Relaxed structures: SiGe

Biaxial strain was applied to SiGe in the (0001) plane. Positive strain is tensile. The atoms and the rest of the lattice relaxed, so that the only stress is the imposed one.

SiGe (P-3m1), relaxed in HSE06 (VASP):
{"group": "P-3m1", "cell": {"a": 3.907, "c": 6.454}, "sites": [["Ge", "2d", "1/3", "2/3", 0.0678], ["Si", "2d", "1/3", "2/3", 0.4416]]}

SiGe (P-3m1), relaxed in WC (GPAW):
{"group": "P-3m1", "cell": {"a": 3.911, "c": 6.463}, "sites": [["Ge", "2d", "1/3", "2/3", 0.068], ["Si", "2d", "1/3", "2/3", 0.442]]}

SiGe (P-3m1), relaxed in BEEF-vdW (VASP):
{"group": "P-3m1", "cell": {"a": 3.949, "c": 6.536}, "sites": [["Ge", "2d", "1/3", "2/3", 0.0688], ["Si", "2d", "1/3", "2/3", 0.4424]]}

SiGe (P-3m1), relaxed in TPSS (VASP):
{"group": "P-3m1", "cell": {"a": 3.894, "c": 6.433}, "sites": [["Ge", "2d", "1/3", "2/3", 0.0686], ["Si", "2d", "1/3", "2/3", 0.4422]]}

SiGe (P-3m1), -1.5% biaxial strain in the (0001) plane, relaxed in HSE06 (VASP):
{"group": "P-3m1", "cell": {"a": 3.848, "c": 6.484}, "sites": [["Ge", "2d", "1/3", "2/3", 0.0692], ["Si", "2d", "1/3", "2/3", 0.4404]]}

SiGe (P-3m1), -1.5% biaxial strain in the (0001) plane, relaxed in PBEsol (Quantum ESPRESSO):
{"group": "P-3m1", "cell": {"a": 3.845, "c": 6.478}, "sites": [["Ge", "2d", "1/3", "2/3", 0.0693], ["Si", "2d", "1/3", "2/3", 0.4403]]}

SiGe (P-3m1), -1.5% biaxial strain in the (0001) plane, relaxed in r2SCAN (VASP):
{"group": "P-3m1", "cell": {"a": 3.848, "c": 6.486}, "sites": [["Ge", "2d", "1/3", "2/3", 0.0692], ["Si", "2d", "1/3", "2/3", 0.4402]]}

SiGe (P-3m1), -1.5% biaxial strain in the (0001) plane, relaxed in WC (GPAW):
{"group": "P-3m1", "cell": {"a": 3.853, "c": 6.497}, "sites": [["Ge", "2d", "1/3", "2/3", 0.0695], ["Si", "2d", "1/3", "2/3", 0.4407]]}

SiGe (P-3m1), -1.5% biaxial strain in the (0001) plane, relaxed in BEEF-vdW (VASP):
{"group": "P-3m1", "cell": {"a": 3.89, "c": 6.561}, "sites": [["Ge", "2d", "1/3", "2/3", 0.0701], ["Si", "2d", "1/3", "2/3", 0.4413]]}

SiGe (P-3m1), -1.5% biaxial strain in the (0001) plane, relaxed in TPSS (VASP):
{"group": "P-3m1", "cell": {"a": 3.835, "c": 6.465}, "sites": [["Ge", "2d", "1/3", "2/3", 0.0699], ["Si", "2d", "1/3", "2/3", 0.4408]]}

SiGe (P-3m1), -0.75% biaxial strain in the (0001) plane, relaxed in HSE06 (VASP):
{"group": "P-3m1", "cell": {"a": 3.878, "c": 6.468}, "sites": [["Ge", "2d", "1/3", "2/3", 0.0685], ["Si", "2d", "1/3", "2/3", 0.441]]}

SiGe (P-3m1), -0.75% biaxial strain in the (0001) plane, relaxed in PBEsol (Quantum ESPRESSO):
{"group": "P-3m1", "cell": {"a": 3.874, "c": 6.462}, "sites": [["Ge", "2d", "1/3", "2/3", 0.0686], ["Si", "2d", "1/3", "2/3", 0.441]]}

SiGe (P-3m1), -0.75% biaxial strain in the (0001) plane, relaxed in r2SCAN (VASP):
{"group": "P-3m1", "cell": {"a": 3.878, "c": 6.471}, "sites": [["Ge", "2d", "1/3", "2/3", 0.0685], ["Si", "2d", "1/3", "2/3", 0.4409]]}

SiGe (P-3m1), -0.75% biaxial strain in the (0001) plane, relaxed in WC (GPAW):
{"group": "P-3m1", "cell": {"a": 3.882, "c": 6.48}, "sites": [["Ge", "2d", "1/3", "2/3", 0.0688], ["Si", "2d", "1/3", "2/3", 0.4414]]}

SiGe (P-3m1), -0.75% biaxial strain in the (0001) plane, relaxed in BEEF-vdW (VASP):
{"group": "P-3m1", "cell": {"a": 3.92, "c": 6.548}, "sites": [["Ge", "2d", "1/3", "2/3", 0.0694], ["Si", "2d", "1/3", "2/3", 0.4419]]}

SiGe (P-3m1), -0.75% biaxial strain in the (0001) plane, relaxed in TPSS (VASP):
{"group": "P-3m1", "cell": {"a": 3.865, "c": 6.448}, "sites": [["Ge", "2d", "1/3", "2/3", 0.0692], ["Si", "2d", "1/3", "2/3", 0.4415]]}

SiGe (P-3m1), +0.75% biaxial strain in the (0001) plane, relaxed in HSE06 (VASP):
{"group": "P-3m1", "cell": {"a": 3.936, "c": 6.441}, "sites": [["Ge", "2d", "1/3", "2/3", 0.0671], ["Si", "2d", "1/3", "2/3", 0.4422]]}

SiGe (P-3m1), +0.75% biaxial strain in the (0001) plane, relaxed in PBEsol (Quantum ESPRESSO):
{"group": "P-3m1", "cell": {"a": 3.933, "c": 6.429}, "sites": [["Ge", "2d", "1/3", "2/3", 0.0672], ["Si", "2d", "1/3", "2/3", 0.4424]]}

SiGe (P-3m1), +0.75% biaxial strain in the (0001) plane, relaxed in r2SCAN (VASP):
{"group": "P-3m1", "cell": {"a": 3.936, "c": 6.446}, "sites": [["Ge", "2d", "1/3", "2/3", 0.0672], ["Si", "2d", "1/3", "2/3", 0.442]]}

SiGe (P-3m1), +0.75% biaxial strain in the (0001) plane, relaxed in WC (GPAW):
{"group": "P-3m1", "cell": {"a": 3.941, "c": 6.446}, "sites": [["Ge", "2d", "1/3", "2/3", 0.0674], ["Si", "2d", "1/3", "2/3", 0.4427]]}

SiGe (P-3m1), +0.75% biaxial strain in the (0001) plane, relaxed in BEEF-vdW (VASP):
{"group": "P-3m1", "cell": {"a": 3.979, "c": 6.524}, "sites": [["Ge", "2d", "1/3", "2/3", 0.0682], ["Si", "2d", "1/3", "2/3", 0.4429]]}

SiGe (P-3m1), +0.75% biaxial strain in the (0001) plane, relaxed in TPSS (VASP):
{"group": "P-3m1", "cell": {"a": 3.923, "c": 6.418}, "sites": [["Ge", "2d", "1/3", "2/3", 0.0679], ["Si", "2d", "1/3", "2/3", 0.4428]]}

SiGe (P-3m1), +1.5% biaxial strain in the (0001) plane, relaxed in HSE06 (VASP):
{"group": "P-3m1", "cell": {"a": 3.966, "c": 6.429}, "sites": [["Ge", "2d", "1/3", "2/3", 0.0665], ["Si", "2d", "1/3", "2/3", 0.4427]]}

SiGe (P-3m1), +1.5% biaxial strain in the (0001) plane, relaxed in PBEsol (Quantum ESPRESSO):
{"group": "P-3m1", "cell": {"a": 3.962, "c": 6.415}, "sites": [["Ge", "2d", "1/3", "2/3", 0.0665], ["Si", "2d", "1/3", "2/3", 0.443]]}

SiGe (P-3m1), +1.5% biaxial strain in the (0001) plane, relaxed in r2SCAN (VASP):
{"group": "P-3m1", "cell": {"a": 3.966, "c": 6.434}, "sites": [["Ge", "2d", "1/3", "2/3", 0.0667], ["Si", "2d", "1/3", "2/3", 0.4425]]}

SiGe (P-3m1), +1.5% biaxial strain in the (0001) plane, relaxed in WC (GPAW):
{"group": "P-3m1", "cell": {"a": 3.97, "c": 6.431}, "sites": [["Ge", "2d", "1/3", "2/3", 0.0667], ["Si", "2d", "1/3", "2/3", 0.4433]]}

SiGe (P-3m1), +1.5% biaxial strain in the (0001) plane, relaxed in BEEF-vdW (VASP):
{"group": "P-3m1", "cell": {"a": 4.009, "c": 6.512}, "sites": [["Ge", "2d", "1/3", "2/3", 0.0676], ["Si", "2d", "1/3", "2/3", 0.4434]]}

SiGe (P-3m1), +1.5% biaxial strain in the (0001) plane, relaxed in TPSS (VASP):
{"group": "P-3m1", "cell": {"a": 3.952, "c": 6.403}, "sites": [["Ge", "2d", "1/3", "2/3", 0.0673], ["Si", "2d", "1/3", "2/3", 0.4434]]}

SiGe (P-3m1), +1.5% biaxial strain in the (0001) plane, other dimensions held, relaxed in HSE06 (VASP):
{"group": "P-3m1", "cell": {"a": 3.966, "c": 6.454}, "sites": [["Ge", "2d", "1/3", "2/3", 0.0667], ["Si", "2d", "1/3", "2/3", 0.4424]]}

SiGe (P-3m1), +1.5% biaxial strain in the (0001) plane, other dimensions held, relaxed in PBEsol (Quantum ESPRESSO):
{"group": "P-3m1", "cell": {"a": 3.962, "c": 6.446}, "sites": [["Ge", "2d", "1/3", "2/3", 0.0668], ["Si", "2d", "1/3", "2/3", 0.4426]]}

SiGe (P-3m1), +1.5% biaxial strain in the (0001) plane, other dimensions held, relaxed in r2SCAN (VASP):
{"group": "P-3m1", "cell": {"a": 3.966, "c": 6.458}, "sites": [["Ge", "2d", "1/3", "2/3", 0.0669], ["Si", "2d", "1/3", "2/3", 0.4423]]}

SiGe (P-3m1), +1.5% biaxial strain in the (0001) plane, other dimensions held, relaxed in WC (GPAW):
{"group": "P-3m1", "cell": {"a": 3.97, "c": 6.463}, "sites": [["Ge", "2d", "1/3", "2/3", 0.067], ["Si", "2d", "1/3", "2/3", 0.4429]]}

SiGe (P-3m1), +1.5% biaxial strain in the (0001) plane, other dimensions held, relaxed in BEEF-vdW (VASP):
{"group": "P-3m1", "cell": {"a": 4.009, "c": 6.536}, "sites": [["Ge", "2d", "1/3", "2/3", 0.0678], ["Si", "2d", "1/3", "2/3", 0.4431]]}

SiGe (P-3m1), +1.5% biaxial strain in the (0001) plane, other dimensions held, relaxed in TPSS (VASP):
{"group": "P-3m1", "cell": {"a": 3.952, "c": 6.433}, "sites": [["Ge", "2d", "1/3", "2/3", 0.0673], ["Si", "2d", "1/3", "2/3", 0.443]]}
